Crystal record: Ba2P (Pnnm)

Ba2P was modelled from Sr2P (Pnnm) by replacing Sr by Ba.

How was it computed?
Our DFT code relaxed the cell in PBEsol, with our DFT code's soft PAW datasets, plane waves to 420 eV, Gaussian smearing of 0.1 eV. A copy was also relaxed with the hybrid HSE06 (our DFT code), the machine-learned potential PET-OMat-S and r2SCAN (our DFT code).

Computing times, on virtual CPUs of a shared AMD EPYC server
Method | k-points | One run
PBEsol (our DFT code) | 6×6×9 | 47 s on 1 CPU
r2SCAN (our DFT code) | 6×6×9 | 56 s on 1 CPU
HSE06 (our DFT code) | 6×6×9 | 42 s on 8 CPUs
HSE12s (our DFT code) | 6×6×9 | 44 s on 8 CPUs
PET-OMat-S | n/a | under 1 s on 1 CPU
One run is the wall time to compute the 6-atom cell from scratch, at fixed geometry with those k-points, plus any analysis of its bands, orbitals and charges, which differs between methods.

The relaxed crystal lies within 0.1 Å of the higher symmetry P42/mnm. In a test of crystals so near a higher symmetry, about one in twenty had stopped over 1 meV per atom short of its minimum. The formation energy's elemental references include orthorhombic P.

Where are the atoms?
The crystal is orthorhombic (Pnnm). Its primitive cell in extended XYZ format, in Å:
6
Lattice="7.5522 0 0 0 7.5809 0 0 0 4.6204" pbc="T T T"
P 0 0 0
P 3.776 3.79 2.31
Ba 2.224 2.301 0
Ba 5.328 5.28 0
Ba 6 1.49 2.31
Ba 1.552 6.091 2.31

Ba has 3 P at 3.16 to 3.20 Å.

What is known of its stability?
At 0 K, PBEsol finds a vibration that is very soft or unstable, though PBEsol in the program VASP finds no imaginary vibration at the zone centre.

What does the calculation predict?
Property | PBEsol | HSE06 | PET-OMat-S | r2SCAN
Formation energy (eV/atom) | −0.805 | −0.915 | −0.797 | −0.978
Volume per atom (Å³) | 44.09 | 46.21 | 46.15 | 46.45
Bulk modulus (GPa) | n/a | 24 | 22 | 24
Shear modulus (GPa) | n/a | 10 | 10 | 9
Debye temperature from elasticity (K) | n/a | 154 | 157 | 149
Highest TO phonon at Γ (cm⁻¹) | 191 | 189 | 185 | 190

It has no band gap in PBEsol. It has none in HSE06 or HSE12s either. GAM in the program VASP disagrees on the formation energy, giving −0.457 eV/atom.